Computed properties of W2TiSi2C5 (P3m1)

The starting structure is that of SiC (P3m1), with 1/5 of the Si replaced by Ti and 2/5 of the Si replaced by W in one ordered arrangement.

Method
The geometry is from r2SCAN (VASP, 520 eV cutoff) under symmetry constraints. Single-point runs followed with the hybrid HSE06 (VASP). Values from PBEsol (VASP) and the machine-learned potential PET-OMat-S follow a separate relaxation.

Computing times, on virtual CPUs of a shared Intel Xeon server
Method | k-points | One run
r2SCAN (VASP) | 12×12×3 | not given
r2SCAN (GPAW) | 12×12×3 | 3.3 min on 8 CPUs
PBEsol (VASP) | 12×12×3 | not given
MS1 (VASP) | 12×12×3 | not given
rSCAN (VASP) | 12×12×3 | not given
HSE06 (VASP) | 12×12×4 | not given
PET-OMat-S | n/a | under 1 s on 1 CPU
One run is the wall time to compute the 10-atom cell from scratch, at fixed geometry with those k-points, plus any analysis of its bands, orbitals and charges, which differs between methods. HSE06 (VASP) takes its exact exchange from every second k-point along each axis.

The formation energy's elemental references include diamond-cubic C. HSE06 tends to make a metal's bands too wide and its moments too large, so a GGA is often nearer to measurement. The density of states is a broadened average over interpolated bands, and can be 20% or more from the value at the Fermi level itself. A review of the runs doubts the density of states, as the average over energy may be far from the value at the Fermi level itself, and can even change the other way.

Properties
Property | r2SCAN | HSE06 | PBEsol | PET-OMat-S
Formation energy (eV/atom) | 0.135 | n/a | 0.228 | 0.199
Volume per atom (Å³) | 11.94 | n/a | 11.81 | 12.06
Bulk modulus (GPa) | n/a | n/a | n/a | 197
Density of states at E_F (states/eV per atom) | 0.45 | 0.35 | 0.51 | n/a

It has no band gap in r2SCAN. It has none in HSE06 either.

Stability
At 0 K, PET-OMat-S finds no imaginary vibration in a supercell of 40 atoms. In r2SCAN it is unstable against its elements.

Structure
The crystal is trigonal (P3m1). Its primitive cell in extended XYZ format, in Å:
10
Lattice="3.145 0 0 -1.5725 2.7236 0 0 0 13.942" pbc="T T T"
C 0 1.816 13.324
C 0 0 4.807
C 1.572 0.908 1.89
C 0 1.816 7.832
C 1.572 0.908 10.331
Si 1.572 0.908 0.026
Si 1.572 0.908 8.374
Ti 0 0 2.708
W 0 1.816 5.692
W 0 1.816 11.241